Relaxed structures: C16H11IO

In C16H11IO, every O atom was replaced by S, Se or Te. Each began in the structure of C16H11IO, and the atoms and the lattice relaxed within its symmetry.

C16H11IO (P1), relaxed in HSE06+D3 (VASP):
29
Lattice="4.0955 -0.046 0.0212 -1.6869 6.2612 0.0074 -1.2579 -0.543 12.7283" pbc="T T T"
H 2.758 1.021 0.076
C 2.14 4.162 0.055
C 1.963 1.747 0.276
O 2.401 5.338 0.283
H 1.225 1.221 0.89
C 2.468 3 0.924
C -0.984 3.254 2.062
H 2.933 0.419 2.177
H -0.736 4.296 2.256
C 3.352 0.889 3.055
C -0.584 2.326 3.101
H 1.939 5.27 4.039
C -0.344 0.127 4.083
C -0.004 2.861 4.257
H 0.125 3.934 4.332
C 0.219 0.694 5.221
C 0.395 2.066 5.315
H 0.839 2.513 6.195
I -0.865 5.73 6.796
H -1.417 3.516 8.676
H 2.542 1.033 8.872
C -0.965 3.023 9.529
C -1.053 1.634 9.634
C -0.339 3.761 10.517
H -0.267 4.84 10.46
C -0.531 0.96 10.728
H -0.627 -0.115 10.82
C 0.183 3.08 11.611
C 0.087 1.695 11.727

C16H11IO (P1), relaxed in r2SCAN+D4 (our DFT code):
29
Lattice="4.0159 -0.0308 0.0677 -1.6307 6.272 -0.0077 -1.0905 -0.5408 12.6621" pbc="T T T"
H 2.713 1.026 0.109
C 2.122 4.179 0.071
C 1.927 1.762 0.307
O 2.396 5.354 0.291
H 1.189 1.244 0.929
C 2.445 3.017 0.946
C -0.92 3.258 2.038
H 2.918 0.439 2.195
H -0.666 4.3 2.226
C 3.333 0.907 3.075
C -0.525 2.333 3.077
H 1.982 5.298 4.047
C -0.283 0.129 4.058
C 0.052 2.87 4.239
H 0.177 3.943 4.314
C 0.276 0.7 5.198
C 0.448 2.074 5.299
H 0.887 2.519 6.183
I -0.736 5.737 6.763
H -1.277 3.526 8.627
H 2.586 1.059 8.882
C -0.828 3.036 9.482
C -0.926 1.646 9.595
H -0.117 4.856 10.406
C -0.197 3.776 10.468
C -0.407 0.972 10.694
H -0.508 -0.102 10.793
C 0.323 3.097 11.567
C 0.216 1.711 11.69

C16H11IS (P1), relaxed in rVV10 (our DFT code):
29
Lattice="3.9883 -0.2483 0.0788 -1.9772 7.3203 -0.1241 -0.9889 -0.8567 11.3745" pbc="T T T"
C 2.078 4.541 0.067
C 1.749 2.138 0.203
S -1.457 6.358 0.299
H 0.98 1.654 0.826
C 2.334 3.35 0.899
H 2.45 0.628 1.919
C -1.004 3.644 2.018
H -0.673 4.642 2.329
C 2.994 0.956 2.797
C -0.674 2.567 2.935
H 1.147 6.252 3.371
C 3.367 -0.029 3.707
C 0.03 2.889 4.122
H 0.292 3.93 4.322
C 0.069 0.576 4.789
C 0.399 1.912 5.047
H 0.939 2.193 5.949
I -1.338 6.36 6.01
H -1.195 3.854 7.298
H 2.476 1.158 7.485
C -0.982 1.915 8.211
C -0.794 3.308 8.153
H 0.023 5.063 9.145
C -0.122 3.982 9.17
H -0.643 0.088 9.338
C -0.499 1.168 9.291
C 0.166 1.839 10.315
C 0.36 3.235 10.257
H 1.514 0.506 11.36

C16H11IS (P1), relaxed in r2SCAN+D3(BJ) (our DFT code):
29
Lattice="4.0009 -0.2607 0.0948 -2.0038 7.3675 -0.1156 -0.9423 -0.833 11.3664" pbc="T T T"
C 2.081 4.539 0.1
C 1.739 2.148 0.223
S -1.476 6.353 0.332
H 0.968 1.67 0.835
C 2.328 3.345 0.92
H 2.433 0.643 1.935
C -1.02 3.649 2.012
H -0.686 4.64 2.316
C 2.979 0.965 2.806
C -0.693 2.577 2.923
H 1.091 6.322 3.391
C 3.346 -0.014 3.711
C 0.015 2.896 4.097
H 0.288 3.928 4.286
C 0.039 0.601 4.767
C 0.38 1.927 5.016
H 0.928 2.203 5.908
I -1.406 6.458 5.992
H -1.081 3.9 7.323
H 2.571 1.212 7.522
C -0.904 1.97 8.233
C -0.703 3.353 8.177
C -0.041 4.015 9.197
H 0.114 5.087 9.177
C -0.443 1.222 9.309
H -0.596 0.15 9.353
C 0.218 1.88 10.333
C 0.421 3.265 10.28
H 1.541 0.541 11.373

C16H11IS (P1), relaxed in r2SCAN+D4 (our DFT code):
29
Lattice="4.0169 -0.2695 0.0902 -2.0257 7.4 -0.1006 -0.9564 -0.8141 11.3867" pbc="T T T"
C 2.077 4.545 0.109
C 1.742 2.153 0.224
S -1.502 6.369 0.351
H 0.972 1.671 0.834
C 2.327 3.35 0.925
H 2.439 0.646 1.937
C -1.036 3.662 2.02
H -0.705 4.653 2.326
C 2.985 0.968 2.808
C -0.706 2.589 2.93
H 1.077 6.359 3.409
C 3.353 -0.009 3.714
C 0.002 2.91 4.103
H 0.272 3.943 4.293
C 0.032 0.615 4.772
C 0.37 1.941 5.022
H 0.916 2.218 5.914
I -1.431 6.507 6.01
H -1.096 3.934 7.353
H 2.581 1.235 7.537
C -0.717 3.385 8.205
C -0.913 2.001 8.256
C -0.059 4.045 9.228
H 0.093 5.117 9.213
C -0.451 1.25 9.33
H -0.6 0.178 9.369
C 0.405 3.293 10.309
C 0.206 1.907 10.357
H 1.532 0.568 11.393

C16H11ISe (P1), relaxed in rVV10 (our DFT code):
29
Lattice="3.9621 -0.3491 0.1072 -2.166 7.6869 0.0287 -0.8689 -0.569 11.2281" pbc="T T T"
C 1.95 4.615 0.16
C 1.661 2.219 0.266
Se -1.611 6.702 0.441
H 0.898 1.729 0.892
C 2.236 3.433 0.972
H 2.401 0.696 1.969
C -1.058 3.818 2.058
H -0.735 4.816 2.377
C 2.943 1.024 2.849
C -0.711 2.739 2.962
H 0.909 6.686 3.573
C 3.318 0.039 3.757
C -0.006 3.061 4.149
H 0.25 4.103 4.351
C 0.044 0.746 4.812
C 0.37 2.083 5.069
H 0.909 2.365 5.971
I -1.577 6.903 6.206
H -1.145 4.24 7.217
H 2.47 1.443 7.437
C -0.959 2.298 8.135
C -0.763 3.69 8.078
C -0.098 4.36 9.102
H 0.051 5.441 9.08
C -0.475 1.546 9.21
H -0.62 0.465 9.252
C 0.194 2.211 10.235
C 0.379 3.61 10.191
H 1.553 0.884 11.27

C16H11ISe (P1), relaxed in r2SCAN+D3(BJ) (our DFT code):
29
Lattice="3.9785 -0.3052 0.0973 -2.0931 7.6421 -0.0002 -0.913 -0.6286 11.2645" pbc="T T T"
C 2.008 4.613 0.139
C 1.685 2.231 0.263
Se -1.54 6.627 0.41
H 0.919 1.755 0.883
C 2.271 3.434 0.957
H 2.406 0.724 1.967
C -1.044 3.78 2.044
H -0.711 4.77 2.349
C 2.95 1.049 2.838
C -0.709 2.709 2.951
H 0.975 6.684 3.543
C 3.319 0.074 3.745
C -0.002 3.033 4.125
H 0.265 4.067 4.315
C 0.032 0.737 4.799
C 0.367 2.066 5.045
H 0.91 2.346 5.937
I -1.514 6.875 6.151
H -1.092 4.168 7.243
H 2.51 1.437 7.471
C -0.725 3.624 8.105
C -0.939 2.244 8.174
C -0.063 4.29 9.122
H 0.099 5.361 9.092
H -0.641 0.429 9.304
C -0.48 1.499 9.254
C 0.393 3.548 10.214
C 0.188 2.16 10.271
H 1.52 0.832 11.31

C16H11ISe (P1), relaxed in r2SCAN+D4 (our DFT code):
29
Lattice="3.9921 -0.325 0.097 -2.1339 7.6937 0.024 -0.9119 -0.5918 11.2993" pbc="T T T"
C 1.996 4.62 0.159
C 1.68 2.236 0.27
Se -1.579 6.654 0.443
H 0.914 1.756 0.887
C 2.262 3.438 0.969
H 2.405 0.724 1.976
C -1.065 3.801 2.056
H -0.734 4.791 2.364
C 2.947 1.05 2.848
C -0.727 2.73 2.96
H 0.931 6.737 3.579
C 3.316 0.076 3.757
C -0.022 3.055 4.135
H 0.243 4.089 4.324
C 0.013 0.76 4.811
C 0.347 2.088 5.056
H 0.889 2.37 5.949
I -1.575 6.956 6.191
H -1.089 4.226 7.292
H 2.53 1.473 7.508
C -0.936 2.298 8.216
C -0.724 3.679 8.154
C -0.068 4.342 9.176
H 0.092 5.413 9.152
H -0.637 0.479 9.339
C -0.478 1.55 9.294
C 0.186 2.208 10.315
C 0.387 3.595 10.266
H 1.517 0.877 11.35

C16H11ITe (P1), relaxed in rVV10 (our DFT code):
29
Lattice="3.9118 -0.4788 0.1157 -2.4553 8.2825 0.3633 -0.7937 -0.09 11.0844" pbc="T T T"
C 1.707 4.764 0.332
C 1.54 2.366 0.362
Te -1.885 7.209 0.723
H 0.799 1.834 0.981
C 2.064 3.589 1.097
H 2.337 0.827 2.063
C -1.154 4.095 2.166
H -0.86 5.092 2.508
C 2.873 1.164 2.945
C -0.765 3.017 3.047
C 3.258 0.19 3.859
H 0.57 7.428 4.019
C -0.062 3.355 4.232
H 0.175 4.402 4.43
C 0.018 1.044 4.912
C 0.325 2.387 5.157
H 0.849 2.686 6.062
I -1.923 7.834 6.689
H -1.298 4.901 7.237
H 2.374 1.949 7.399
C -1.032 2.938 8.101
C -0.898 4.338 8.082
C -0.274 5.007 9.134
H -0.175 6.093 9.139
H -0.604 1.088 9.155
C -0.511 2.177 9.154
C 0.123 2.84 10.2
C 0.236 4.252 10.206
H 1.539 1.551 11.205

C16H11ITe (P1), relaxed in r2SCAN+D3(BJ) (our DFT code):
29
Lattice="3.9087 -0.4205 0.1106 -2.3363 8.2239 0.317 -0.821 -0.1735 11.1454" pbc="T T T"
C 1.778 4.764 0.301
C 1.569 2.379 0.354
Te -1.796 7.122 0.686
H 0.819 1.872 0.97
C 2.111 3.591 1.074
H 2.327 0.857 2.076
C -1.108 4.043 2.139
H -0.8 5.034 2.463
C 2.87 1.193 2.945
C -0.739 2.976 3.03
C 3.242 0.232 3.867
H 0.658 7.419 3.999
C -0.033 3.318 4.201
H 0.221 4.358 4.377
C 0.013 1.032 4.91
C 0.339 2.366 5.135
H 0.871 2.665 6.026
I -1.806 7.791 6.631
H -1.209 4.806 7.276
H 2.418 1.934 7.456
C -0.827 4.25 8.124
C -0.985 2.861 8.157
H -0.61 1.031 9.233
C -0.492 2.108 9.217
C -0.202 4.915 9.165
H -0.087 5.993 9.16
C 0.285 4.167 10.241
C 0.145 2.766 10.253
H 1.521 1.466 11.271

C16H11ITe (P1), relaxed in r2SCAN+D4 (our DFT code):
29
Lattice="3.9171 -0.4374 0.1076 -2.3718 8.2709 0.3354 -0.829 -0.1497 11.1884" pbc="T T T"
C 1.765 4.772 0.317
C 1.563 2.386 0.359
Te -1.829 7.145 0.714
H 0.813 1.873 0.971
C 2.1 3.596 1.083
H 2.322 0.858 2.08
C -1.126 4.061 2.151
H -0.819 5.052 2.478
C 2.862 1.194 2.951
C -0.756 2.994 3.041
C 3.232 0.233 3.873
H 0.613 7.468 4.023
C -0.052 3.335 4.212
H 0.202 4.375 4.389
C -0.008 1.05 4.92
C 0.318 2.384 5.147
H 0.848 2.682 6.04
I -1.866 7.859 6.662
H -1.22 4.849 7.331
H 2.425 1.959 7.495
C -0.99 2.901 8.203
C -0.837 4.29 8.177
C -0.218 4.953 9.222
H -0.107 6.031 9.224
H -0.614 1.068 9.274
C -0.499 2.145 9.262
C 0.133 2.801 10.302
C 0.268 4.201 10.297
H 1.51 1.5 11.318
